Crystal record: BaY3Ru (P63/mmc)

The starting structure is a calculated one from the Alexandria database (agm003151736).

Structure relaxed by r2SCAN in our DFT code. Also run on that structure: the hybrid HSE06 (our DFT code). Relaxed separately: PBEsol (our DFT code) and the machine-learned potential PET-OMAD-S.

Computing times, on virtual CPUs of a shared AMD EPYC server
Method | k-points | One run
r2SCAN (our DFT code) | 5×5×5 | 44 s on 1 CPU
r2SCAN (VASP) | 5×5×5 | not given
PBEsol (our DFT code) | 5×5×5 | 24 s on 1 CPU
r2SCAN+rVV10+SOC (our DFT code) | 5×5×5 | 49 s on 2 CPUs
HSE06 (our DFT code) | 5×5×5 | 65 s on 8 CPUs
HISS (our DFT code) | 5×5×5 | 40 s on 8 CPUs
PET-OMAD-S | n/a | under 1 s on 1 CPU
One run is the wall time to compute the 10-atom cell from scratch, at fixed geometry with those k-points, plus any analysis of its bands, orbitals and charges, which differs between methods.

HSE06 tends to make a metal's bands too wide and its moments too large, so a GGA is often nearer to measurement. The density of states is a broadened average over interpolated bands, and can be 20% or more from the value at the Fermi level itself.

Hexagonal, P63/mmc (No. 194), with a = 7.907 Å, c = 6.255 Å
Y 6h (0.3266, 0.1633, 1/4)
Ru 2a (0, 0, 0)
Ba 2c (1/3, 2/3, 1/4)

At 0 K, PBEsol finds no imaginary vibration at the zone centre.

Property | Method and value
Formation energy (eV/atom) | r2SCAN gives −0.195, PBEsol gives −0.151, PET-OMAD-S gives −0.116
Volume per atom (Å³) | r2SCAN gives 33.87, PBEsol gives 31.71, PET-OMAD-S gives 31.71
Bulk modulus (GPa) | PBEsol gives 31, PET-OMAD-S gives 35
Density of states at E_F (states/eV per atom) | r2SCAN gives 0.96, HSE06 gives 0.83, PBEsol gives 0.92
Shear modulus (GPa) | PBEsol gives 22, PET-OMAD-S gives 21
Debye temperature from elasticity (K) | PBEsol gives 211, PET-OMAD-S gives 206
Highest phonon at Γ (cm⁻¹) | PBEsol gives 207, PET-OMAD-S gives 210

It has no band gap in r2SCAN. It has none in HSE06 or HISS either.